Relaxed structures: Ni2AuSn

Films of Ni2AuSn with (110) faces were cut to different thicknesses. Each has the bulk's composition, and bare surfaces. The in-plane lattice was held at the bulk's, and all atoms relaxed.

The (110) surface of Ni2AuSn (Fm-3m), 4.4 Å film, relaxed in PBE (VASP):
8
Lattice="4.3863 0 0 0 6.2031 0 0 0 15.1929" pbc="T T F"
Sn 2.193 0 6.263
Au 2.193 3.102 6.337
Ni 0 1.598 6.78
Ni 0 4.605 6.78
Ni 2.193 1.503 8.413
Ni 2.193 4.7 8.413
Au 0 0 8.856
Sn 0 3.102 8.93

The (110) surface of Ni2AuSn (Fm-3m), 6.6 Å film, relaxed in PBE (VASP):
12
Lattice="4.3863 0 0 0 6.2031 0 0 0 17.3858" pbc="T T F"
Sn 2.193 0 6.386
Au 2.193 3.102 6.473
Ni 0 1.552 6.615
Ni 0 4.651 6.615
Au 0 0 8.693
Ni 2.193 1.489 8.693
Sn 0 3.102 8.693
Ni 2.193 4.714 8.693
Ni 0 1.552 10.771
Ni 0 4.651 10.771
Au 2.193 3.102 10.913
Sn 2.193 0 11

The (110) surface of Ni2AuSn (Fm-3m), 8.8 Å film, relaxed in PBE (VASP):
16
Lattice="4.3863 0 0 0 6.2031 0 0 0 19.5787" pbc="T T F"
Sn 2.193 0 6.203
Au 2.193 3.102 6.418
Ni 0 1.414 6.735
Ni 0 4.789 6.735
Ni 2.193 1.424 8.496
Ni 2.193 4.779 8.496
Sn 0 3.102 8.718
Au 0 0 8.951
Au 2.193 3.102 10.628
Sn 2.193 0 10.86
Ni 0 1.678 11.082
Ni 0 4.526 11.082
Ni 2.193 1.688 12.844
Ni 2.193 4.516 12.844
Au 0 0 13.161
Sn 0 3.102 13.375
